Crystal record: Mg4Sc5Al (P4/mmm)

The starting structure is a calculated one from the Alexandria database (agm003647361).

The geometry is from r2SCAN (our DFT code, 500 eV cutoff) under symmetry constraints. Single-point runs followed with the hybrid HSE06 (our DFT code). Values from PBEsol (our DFT code) and the machine-learned potential MACE-MPA-0 follow a separate relaxation.

Computing times, on virtual CPUs of a shared AMD EPYC server
Method | k-points | One run
r2SCAN (our DFT code) | 9×9×2 | 48 s on 1 CPU
r2SCAN (VASP) | 9×9×2 | not given
PBEsol (our DFT code) | 9×9×2 | 30 s on 1 CPU
r2SCAN (our DFT code, second run) | 9×9×2 | 25 s on 1 CPU
HSE06 (our DFT code) | 9×9×2 | 46 s on 6 CPUs
HISS (our DFT code) | 9×9×2 | 46 s on 6 CPUs
MACE-MPA-0 | n/a | under 1 s on 1 CPU
One run is the wall time to compute the 10-atom cell from scratch, at fixed geometry with those k-points, plus any analysis of its bands, orbitals and charges, which differs between methods.

HSE06 tends to make a metal's bands too wide and its moments too large, so a GGA is often nearer to measurement. The density of states is a broadened average over interpolated bands, and can be 20% or more from the value at the Fermi level itself.

The crystal is tetragonal (P4/mmm). Its primitive cell in fractional coordinates:
a, b, c = 3.538, 3.538, 17.885 Å; α, β, γ = 90°, 90°, 90°
Mg 0.5 0.5 0.1029
Mg 0.5 0.5 0.8971
Mg 0.5 0.5 0.3073
Mg 0.5 0.5 0.6927
Al 0.5 0.5 0.5
Sc 0 0 0
Sc 0 0 0.2055
Sc 0 0 0.7945
Sc 0 0 0.4094
Sc 0 0 0.5906

Property | r2SCAN | HSE06 | PBEsol | MACE-MPA-0
Formation energy (eV/atom) | −0.148 | n/a | −0.123 | −0.123
Volume per atom (Å³) | 22.39 | n/a | 21.77 | 22.37
Bulk modulus (GPa) | n/a | n/a | 56 | 55
Density of states at E_F (states/eV per atom) | 0.90 | 0.69 | 1.01 | n/a
Shear modulus (GPa) | n/a | n/a | 32 | 32
Debye temperature from elasticity (K) | n/a | n/a | 409 | 413
Highest phonon at Γ (cm⁻¹) | n/a | n/a | 273 | 262

It has no band gap in r2SCAN, and the states at the Fermi level are mainly Sc d. It has none in HSE06 or HISS either.

At 0 K, PBEsol finds no imaginary vibration at the zone centre.